Computed properties of La2RhPdB2N2 (P-4m2)

This crystal was built from La2RhNiB2N2 (P-4m2) by replacing Ni by Pd.

We optimised the atoms and lattice with plane-wave r2SCAN in our DFT code, keeping the symmetry. For comparison we relaxed it with the hybrid HSE06 (our DFT code) and PBEsol (our DFT code).

Computing times, on virtual CPUs of a shared AMD EPYC server
Method | k-points | One run
r2SCAN (our DFT code) | 10×10×5 | 65 s on 1 CPU
r2SCAN (VASP) | 10×10×5 | not given
PBEsol (our DFT code) | 10×10×5 | 40 s on 1 CPU
TM (VASP) | 10×10×5 | not given
SCAN (VASP) | 10×10×5 | not given
HSE12 (our DFT code) | 8×8×4 | 95 s on 4 CPUs
HSE06 (our DFT code) | 8×8×4 | 88 s on 4 CPUs
PBEsol+DMFT (w2dynamics) | 10×10×6 | not given
One run is the wall time to compute the 8-atom cell from scratch, at fixed geometry with those k-points, plus any analysis of its bands, orbitals and charges, which differs between methods. DMFT's k-points and times are for primitive cells, which can have fewer atoms, and one run covers its bands and all the iterations of its loop.

HSE06 tends to make a metal's bands too wide and its moments too large, so a GGA is often nearer to measurement. The density of states is a broadened average over interpolated bands, and can be 20% or more from the value at the Fermi level itself.

data_La2RhPdB2N2
_symmetry_space_group_name_H-M 'P-4m2'
_symmetry_Int_Tables_number 115
_cell_length_a 3.87
_cell_length_b 3.87
_cell_length_c 7.597
_cell_angle_alpha 90
_cell_angle_beta 90
_cell_angle_gamma 90
loop_
_atom_site_label
_atom_site_fract_x
_atom_site_fract_y
_atom_site_fract_z
B1 0.5 0 0.1517
N1 0.5 0 0.3411
Pd1 0 0 0
Rh1 0.5 0.5 0
La1 0 0.5 0.3294

Property | Method and value
Formation energy (eV/atom) | r2SCAN gives −1.187, HSE06 gives −1.166, PBEsol gives −1.137
Volume per atom (Å³) | r2SCAN gives 14.22, HSE06 gives 14.06, PBEsol gives 13.84
Bulk modulus (GPa) | r2SCAN gives 163, HSE06 gives 164, PBEsol gives 172
Density of states at E_F (states/eV per atom) | r2SCAN gives 0.29, HSE06 gives 0.22, PBEsol gives 0.29
Shear modulus (GPa) | r2SCAN gives 73, HSE06 gives 78, PBEsol gives 75
Debye temperature from elasticity (K) | r2SCAN gives 418, HSE06 gives 432, PBEsol gives 423

It has no band gap in r2SCAN. It has none in HSE12 or HSE06 either. Dynamical mean-field theory (PBEsol+DMFT in w2dynamics; U = 4.5 eV and J = 0.67 eV on Rh d; a static U of 6 eV on N p; no 4f states) describes the paramagnet at 600 K. Such results depend on U and J, and some true Mott insulators stay metals. The paramagnet is a Fermi liquid. It has a mass enhancement of 1.0 and no large unscreened d moment.

At 0 K, PBEsol finds no imaginary vibration at the zone centre.